Trigonal Ti3Al2Cu from first principles

This crystal was built from Ti3Co2Cu (P-3m1; itself made from TiCo by substitution) by replacing Co by Ni, then replacing Ni by Al.

The geometry is from r2SCAN (VASP, 500 eV cutoff) under symmetry constraints. Single-point runs followed with RPA@r2SCAN (VASP). Values from PBEsol (GPAW) and the machine-learned potential MACE-MPA-0 follow a separate relaxation.

Computing times, on virtual CPUs of a shared Intel Xeon server
Method | k-points | One run
r2SCAN (VASP) | 11×11×8 | not given
r2SCAN (GPAW) | 11×11×8 | 3.9 min on 8 CPUs
PBEsol (GPAW) | 11×11×8 | 2.8 min on 2 CPUs
MVS (VASP) | 11×11×8 | not given
RPA@r2SCAN (VASP) | n/a | not given
MACE-MPA-0 | n/a | under 1 s on 1 CPU
One run is the wall time to compute the 6-atom cell from scratch, at fixed geometry with those k-points, plus any analysis of its bands, orbitals and charges, which differs between methods. The RPA's time for a cell covers about twenty starts of its program, on the primitive cell and several k-meshes, which count as one run.

A machine-learned potential finds that this structure, once disturbed, distorts and gains at least 50 meV per atom. The RPA's numerical error is about 5 meV per atom in a crystal with a clear gap and 15 in one without, or at times three times that, so it doesn't resolve smaller differences. The density of states is a broadened average over interpolated bands, and can be 20% or more from the value at the Fermi level itself.

The crystal is trigonal (P-3m1). Its primitive cell in POSCAR format:
Ti3Al2Cu
1.0
4.4392 0 0
-2.2196 3.8445 0
0 0 5.4463
Ti Al Cu
3 2 1
Direct
0.3333 0.6667 0.1593
0.6667 0.3333 0.8407
0 0 0.5
0.6667 0.3333 0.3345
0.3333 0.6667 0.6655
0 0 0

At 0 K, MACE-MPA-0 finds it unstable against strain.

Property | r2SCAN | PBEsol | RPA@r2SCAN | MACE-MPA-0
Formation energy (eV/atom) | −0.258 | −0.227 | −0.241 | −0.217
Volume per atom (Å³) | 15.49 | 15.21 | n/a | 15.65
Density of states at E_F (states/eV per atom) | 0.75 | 0.87 | n/a | n/a

It has no band gap in r2SCAN, and the states at the Fermi level are mainly Ti d.